CoPt2Ni (P3m1)

CoPt2Ni was built from CoPd2Ni (P3m1; itself made from Co by substitution) by replacing Pd by Pt.

VASP relaxed the cell in PBEsol, with PBE PAW potentials (Co, Ni, Pt), a 500 eV cutoff, Gaussian smearing of 0.1 eV. That geometry also served for r2SCAN (VASP). A copy was also relaxed with the machine-learned potential PET-OMat-S.

Computing times, on virtual CPUs of a shared Intel Xeon server
Method | k-points | One run
PBEsol (VASP) | 17×17×5 | 1.9 min on 2 CPUs
r2SCAN (VASP) | 17×17×5 | 22 min on 1 CPU
PET-OMat-S | n/a | under 1 s on 1 CPU
One run is the wall time to compute the 4-atom cell from scratch, at fixed geometry with those k-points, plus any analysis of its bands, orbitals and charges, which differs between methods.

The Fermi velocity is from interpolated bands, which at times puts it 10 to 20% too low. The density of states is a broadened average over interpolated bands, and can be 20% or more from the value at the Fermi level itself. Bulk CoPt2Ni was computed with parallel spins. At its relaxed geometry under PBEsol, the lower of two antiparallel starts ends within 15 meV per magnetic atom, so the true order is left open.

The crystal is trigonal (P3m1). Its primitive cell in fractional coordinates:
a, b, c = 2.664, 2.664, 8.519 Å; α, β, γ = 90°, 90°, 120°
Co 0.6667 0.3333 0.6094
Ni 0 0 0.3927
Pt 0.6667 0.3333 0.143
Pt 0 0 0.8549

Property | PBEsol | PET-OMat-S | r2SCAN
Formation energy (eV/atom) | 0.020 | 0.003 | n/a
Spin moment per atom (μB) | 0.80 | n/a | 0.85
Volume per atom (Å³) | 13.09 | 13.60 | n/a
Bulk modulus (GPa) | n/a | 214 | n/a
Density of states at E_F (states/eV per atom) | 1.17 | n/a | 0.96
Mean Fermi velocity (10⁵ m/s) | 3.2 | n/a | 3.7

It has no band gap in PBEsol, and the states at the Fermi level are mainly Ni d, Pt d and Co d.

A sample of this composition has been made, with a cell that fits P4/mmm (Woolley et al., 1960).

At 0 K, PET-OMat-S finds no imaginary vibration in a supercell of 64 atoms.